Crystal record: Ni3Sn2Sb (P4/mmm)

This crystal was modelled from Cu3In2Sb (Cmmm; itself made from In by substitution) by replacing In by Sn, then replacing Cu by Ni.

How was it computed?
The geometry is from r2SCAN (VASP, 500 eV cutoff) under symmetry constraints. Values from PBEsol (VASP) follow a separate relaxation.

Computing times, on virtual CPUs of a shared AMD EPYC server
Method | k-points | One run
r2SCAN (VASP) | 12×12×3 | not given
PBEsol (VASP) | 12×12×3 | not given
rSCAN (VASP) | 12×12×3 | not given
HSE06 (VASP) | 12×12×4 | not given
PBEsol+DMFT (w2dynamics) | 14×14×6 | 12 min on 8 CPUs
One run is the wall time to compute the 6-atom cell from scratch, at fixed geometry with those k-points, plus any analysis of its bands, orbitals and charges, which differs between methods. HSE06 (VASP) takes its exact exchange from every second k-point along each axis. DMFT's k-points and times are for primitive cells, which can have fewer atoms, and one run covers its bands and all the iterations of its loop.

A machine-learned potential finds that this structure, once disturbed, distorts and gains at least 132 meV per atom. In a related crystal, the refractive index at 589 nm still moved on a denser k-mesh. The properties listed below are for a state with no moment on Ni. Optical values are for the mean permittivity over polarisations, from direct transitions, broadened by 0.1 eV or more, and lack excitons, local fields and phonons. They have a k-mesh of their own (22×22×6), which can leave them a few per cent off. Free electrons have Gaussian fillings of 0.2 eV here, and an assumed damping of 0.1 eV. In tests on known metals, the reflectance of orange or red light was typically 5 points off, but up to 30 in coloured ones such as copper and gold. In tests on known crystals, the index and extinction at 193 nm were typically 0.1 off, and at times 0.6. A review of the runs doubts the formation energy from HSE06 (VASP), as the reference from which the result counts may be unsound.

Where are the atoms?
data_Ni3Sn2Sb
_symmetry_space_group_name_H-M 'P4/mmm'
_symmetry_Int_Tables_number 123
_cell_length_a 3.185
_cell_length_b 3.185
_cell_length_c 9.666
_cell_angle_alpha 90
_cell_angle_beta 90
_cell_angle_gamma 90
loop_
_atom_site_label
_atom_site_fract_x
_atom_site_fract_y
_atom_site_fract_z
Ni1 0.5 0.5 0.3083
Ni2 0.5 0.5 0
Sn1 0 0 0.1611
Sb1 0 0 0.5

What does the calculation predict?
Formation energy (eV/atom): r2SCAN gives 0.142, PBEsol gives 0.001
Volume per atom (Å³): r2SCAN gives 16.34, PBEsol gives 16.06
Reflectance at 589 nm (%): r2SCAN gives 59.7, PBEsol gives 61.1
Refractive index at 589 nm: r2SCAN gives 3.01, PBEsol gives 2.84
Extinction coefficient at 193 nm: r2SCAN gives 2.83, PBEsol gives 2.72

It has no band gap in r2SCAN, and the states at the Fermi level are mainly Ni d. It has none in HSE06 either. Dynamical mean-field theory (PBEsol+DMFT in w2dynamics; U = 8.5 eV and J = 0.93 eV on Ni d; a static U of 2 eV on Sb p) describes the paramagnet at 600 K. Such results depend on U and J, and some true Mott insulators stay metals. The paramagnet is a Fermi liquid. It has a mass enhancement of 1.2 and no large unscreened d moment.

What is known of its stability?
At 0 K, the machine-learned potential PET-OMat-S finds it unstable, with imaginary vibration at the zone centre (down to 48i cm⁻¹). In r2SCAN it is unstable against its elements.